Crystal record: Hg2Zn7CdS4Se6 (Cm)

Hg2Zn7CdS4Se6 was modelled from HgZn4S2Se3 (R3m; itself made from ZnSe by substitution) by replacing 12.5% of the Zn by Cd in an ordered pattern.

Structure relaxed by r2SCAN in the program VASP. Also run on that structure: the hybrid HSE06 (VASP).

Computing times, on virtual CPUs of a shared Intel Xeon server
Method | k-points | One run
r2SCAN (VASP) | 5×3×5 | 6.4 min on 16 CPUs
HSE06 (VASP) | 3×2×3 | 28 min on 16 CPUs
One run is the wall time to compute the 20-atom cell from scratch, at fixed geometry with those k-points, plus any analysis of its bands, orbitals and charges, which differs between methods.

Spin-orbit coupling is left out of the properties listed below, though the crystal holds Hg. The formation energy's elemental references include the S8 molecule.

The crystal is monoclinic (Cm). Its primitive cell in extended XYZ format, in Å:
20
Lattice="0 -4.032 0 -0.0002 0 6.9844 -16.5383 2.016 -1.1636" pbc="T T T"
S -12.076 0 0.034
S -12.037 -2.016 3.481
S -9.066 -2.016 5.816
S -9.068 0 2.321
Cd -0.145 0 -0.009
Zn -0.102 -2.016 3.503
Zn -9.743 0 -0.002
Zn -9.726 -2.016 3.479
Zn -6.729 -2.016 5.816
Zn -6.745 0 2.322
Zn -3.465 0 4.624
Zn -3.487 -2.016 1.192
Se -15.768 -2.016 1.271
Se -15.645 0 4.544
Se -5.912 0 4.641
Se -5.932 -2.016 1.171
Se -2.758 0 -0.003
Se -2.577 -2.016 3.493
Hg -13.135 -2.016 1.185
Hg -12.999 0 4.672

Method | Band gap (eV) | Formation energy (eV/atom) | Volume per atom (Å³) | Harmonic-mean electron mass (m_e)
r2SCAN | 1.07 | −0.716 | 23.29 | 0.119
HSE06 | 1.69 | n/a | n/a | n/a

In r2SCAN the gap is direct in this ordered cell; the valence edge is mainly S p and Se p; the conduction edge is mainly Zn s, Hg s and S s. PBEsol in the program VASP disagrees on the band gap, giving 0.58 eV.

At 0 K, the machine-learned potential PET-OMAD-S finds no imaginary vibration in a supercell of 80 atoms. Its r2SCAN energy of mixing from HgZn4S2Se3 and HgCd4S2Se3 in the R3m structure is +8 meV/atom.